Relaxed structures: Mg2Rh

Films of Mg2Rh with (110) faces were cut to different thicknesses. Each has the bulk's composition, and bare surfaces. The in-plane lattice was held at the bulk's, and all atoms relaxed.

The (110) surface of Mg2Rh (I4/mmm), 4.5 Å film, relaxed in r2SCAN (VASP):
6
Lattice="4.4922 0 0 -2.2461 5.0037 0 0 0 15.2372" pbc="T T F"
Mg 0 1.472 6.398
Mg 2.246 3.531 6.398
Rh 2.246 0 6.698
Rh 0 0 8.539
Mg 2.246 1.472 8.839
Mg 0 3.531 8.839

The (110) surface of Mg2Rh (I4/mmm), 4.5 Å film, relaxed in PBEsol (Quantum ESPRESSO):
6
Lattice="4.4717 0 0 -2.2358 5.0366 0 0 0 15.2372" pbc="T T F"
Mg 0 1.486 6.341
Mg 2.236 3.551 6.341
Rh 2.236 0 6.776
Rh 0 0 8.461
Mg 2.236 1.486 8.896
Mg 0 3.551 8.896

The (110) surface of Mg2Rh (I4/mmm), 6.7 Å film, relaxed in r2SCAN (VASP):
9
Lattice="4.4922 0 0 -2.2461 5.0037 0 0 0 17.4745" pbc="T T F"
Mg 0 1.457 6.455
Mg 2.246 3.547 6.455
Rh 2.246 0 6.621
Rh 0 0 8.737
Mg 2.246 1.457 8.737
Mg 0 3.547 8.737
Rh 2.246 0 10.854
Mg 0 1.457 11.02
Mg 2.246 3.547 11.02

The (110) surface of Mg2Rh (I4/mmm), 6.7 Å film, relaxed in PBEsol (Quantum ESPRESSO):
9
Lattice="4.4717 0 0 -2.2358 5.0366 0 0 0 17.4745" pbc="T T F"
Mg 0 1.459 6.445
Mg 2.236 3.578 6.445
Rh 2.236 0 6.649
Rh 0 0 8.737
Mg 2.236 1.477 8.737
Mg 0 3.559 8.737
Rh 2.236 0 10.825
Mg 0 1.459 11.03
Mg 2.236 3.578 11.03

The (110) surface of Mg2Rh (I4/mmm), 8.9 Å film, relaxed in r2SCAN (VASP):
12
Lattice="4.4922 0 0 -2.2461 5.0037 0 0 0 19.7117" pbc="T T F"
Mg 0 1.46 6.454
Mg 2.246 3.544 6.454
Rh 2.246 0 6.608
Rh 0 0 8.72
Mg 2.246 1.44 8.757
Mg 0 3.563 8.757
Rh 2.246 0 10.992
Mg 0 1.44 10.955
Mg 2.246 3.563 10.955
Rh 0 0 13.104
Mg 2.246 1.46 13.258
Mg 0 3.544 13.258

The (110) surface of Mg2Rh (I4/mmm), 8.9 Å film, relaxed in PBEsol (Quantum ESPRESSO):
12
Lattice="4.4717 0 0 -2.2358 5.0366 0 0 0 19.7117" pbc="T T F"
Mg 0 1.466 6.449
Mg 2.236 3.57 6.449
Rh 2.236 0 6.643
Rh 0 0 8.713
Mg 2.236 1.45 8.771
Mg 0 3.586 8.771
Mg 0 1.45 10.941
Mg 2.236 3.586 10.941
Rh 2.236 0 10.999
Rh 0 0 13.069
Mg 2.236 1.466 13.263
Mg 0 3.57 13.263

The (110) surface of Mg2Rh (I4/mmm), 11.2 Å film, relaxed in r2SCAN (VASP):
15
Lattice="4.4922 0 0 -2.2461 5.0037 0 0 0 21.949" pbc="T T F"
Mg 0 1.461 6.453
Mg 2.246 3.543 6.453
Rh 2.246 0 6.608
Rh 0 0 8.72
Mg 2.246 1.444 8.756
Mg 0 3.559 8.756
Rh 2.246 0 10.974
Mg 0 1.433 10.974
Mg 2.246 3.571 10.974
Rh 0 0 13.229
Mg 2.246 1.444 13.193
Mg 0 3.559 13.193
Rh 2.246 0 15.341
Mg 0 1.461 15.496
Mg 2.246 3.543 15.496

The (110) surface of Mg2Rh (I4/mmm), 11.2 Å film, relaxed in PBEsol (Quantum ESPRESSO):
15
Lattice="4.4717 0 0 -2.2358 5.0366 0 0 0 21.949" pbc="T T F"
Mg 0 1.466 6.45
Mg 2.236 3.571 6.45
Rh 2.236 0 6.648
Rh 0 0 8.717
Mg 2.236 1.457 8.772
Mg 0 3.579 8.772
Rh 2.236 0 10.974
Mg 0 1.433 10.974
Mg 2.236 3.604 10.974
Rh 0 0 13.232
Mg 2.236 1.457 13.177
Mg 0 3.579 13.177
Rh 2.236 0 15.301
Mg 0 1.466 15.499
Mg 2.236 3.571 15.499
